Monoclinic In4Al2P5Sb from first principles

This crystal was built from In4Al2As5Sb (Cm; itself made from InAs by substitution) by replacing As by P.

How was it computed?
We optimised the atoms and lattice with plane-wave r2SCAN in VASP, keeping the symmetry. We then ran the hybrid r2SCAN0 (VASP) on the result. For comparison we relaxed it with PBEsol (VASP).

Computing times, on virtual CPUs of a shared Intel Xeon server
Method | k-points | One run
r2SCAN (VASP) | 6×6×6 | not given
r2SCAN (GPAW) | 6×6×6 | 13 min on 8 CPUs
PBEsol (VASP) | 6×6×6 | not given
revTPSS (VASP) | 6×6×6 | not given
r2SCAN0 (VASP) | 3×3×3 | not given
One run is the wall time to compute the 12-atom cell from scratch, at fixed geometry with those k-points, plus any analysis of its bands, orbitals and charges, which differs between methods.

The formation energy's elemental references include orthorhombic P.

Where are the atoms?
The crystal is monoclinic (Cm). Its primitive cell in extended XYZ format, in Å:
12
Lattice="-4.1423 0.0002 0.0002 -0.0003 2.3933 -6.778 2.0706 -10.7828 0.0032" pbc="T T T"
Al -2.072 -6.006 -5.955
Al -2.071 -0.363 -1.376
P -2.072 -10.649 -0.096
P -0.001 -5.71 -4.625
P -2.071 -2.656 -2.221
P -2.071 1.127 -3.265
P -2.072 -6.909 -1.07
In 0 -3.318 -3.57
In 0 1.023 -4.76
In -0.001 -7.254 -2.519
In -2.071 -4.463 -0.478
Sb 0 -1.56 -5.631

Al has 4 P at 2.41 to 2.48 Å.

What does the calculation predict?
Band gap (eV): r2SCAN gives 0.52, r2SCAN0 gives 1.75, PBEsol gives 0.08
Formation energy (eV/atom): r2SCAN gives −0.379, PBEsol gives −0.223
Volume per atom (Å³): r2SCAN gives 25.23, PBEsol gives 24.97
Harmonic-mean electron mass (m_e): r2SCAN gives 0.118
Harmonic-mean hole mass (m_e): r2SCAN gives 0.21

In r2SCAN the gap is direct; the conduction edge is mainly P s and In s.

What is known of its stability?
At 0 K, the machine-learned potential PET-MAD-S 1.6 finds no imaginary vibration in a supercell of 24 atoms.